Relaxed structures: Sc3SnC

In Sc3SnC, every Sn atom was replaced by Ga, In or Pb. Each began in the structure of Sc3SnC, and the atoms and the lattice relaxed within its symmetry.

Sc3SnC (Pm-3m), relaxed in WC (Quantum ESPRESSO):
{"group": "Pm-3m", "cell": {"a": 4.485}, "sites": [["C", "1b", 0.5, 0.5, 0.5], ["Sc", "3c", 0, 0.5, 0.5], ["Sn", "1a", 0, 0, 0]]}

Sc3SnC (Pm-3m), relaxed in RPBE (SIESTA):
{"group": "Pm-3m", "cell": {"a": 4.576}, "sites": [["C", "1b", 0.5, 0.5, 0.5], ["Sc", "3c", 0, 0.5, 0.5], ["Sn", "1a", 0, 0, 0]]}

Sc3GaC (Pm-3m), relaxed in PBEsol (GPAW):
{"group": "Pm-3m", "cell": {"a": 4.434}, "sites": [["C", "1b", 0.5, 0.5, 0.5], ["Ga", "1a", 0, 0, 0], ["Sc", "3c", 0, 0.5, 0.5]]}

Sc3GaC (Pm-3m), relaxed in RPBE (SIESTA):
{"group": "Pm-3m", "cell": {"a": 4.522}, "sites": [["C", "1b", 0.5, 0.5, 0.5], ["Ga", "1a", 0, 0, 0], ["Sc", "3c", 0, 0.5, 0.5]]}

Sc3InC (Pm-3m), relaxed in RPBE (SIESTA):
{"group": "Pm-3m", "cell": {"a": 4.599}, "sites": [["C", "1b", 0.5, 0.5, 0.5], ["In", "1a", 0, 0, 0], ["Sc", "3c", 0, 0.5, 0.5]]}

Sc3PbC (Pm-3m), relaxed in WC (Quantum ESPRESSO):
{"group": "Pm-3m", "cell": {"a": 4.511}, "sites": [["C", "1b", 0.5, 0.5, 0.5], ["Pb", "1a", 0, 0, 0], ["Sc", "3c", 0, 0.5, 0.5]]}

Sc3PbC (Pm-3m), relaxed in RPBE (SIESTA):
{"group": "Pm-3m", "cell": {"a": 4.609}, "sites": [["C", "1b", 0.5, 0.5, 0.5], ["Pb", "1a", 0, 0, 0], ["Sc", "3c", 0, 0.5, 0.5]]}

Sc3GaC (Pm-3m), held on the lattice of Sc3SnC, relaxed in PBEsol (GPAW):
{"group": "Pm-3m", "cell": {"a": 4.48}, "sites": [["C", "1b", 0.5, 0.5, 0.5], ["Ga", "1a", 0, 0, 0], ["Sc", "3c", 0, 0.5, 0.5]]}

Sc3GaC (Pm-3m), held on the lattice of Sc3SnC, relaxed in RPBE (SIESTA):
{"group": "Pm-3m", "cell": {"a": 4.576}, "sites": [["C", "1b", 0.5, 0.5, 0.5], ["Ga", "1a", 0, 0, 0], ["Sc", "3c", 0, 0.5, 0.5]]}
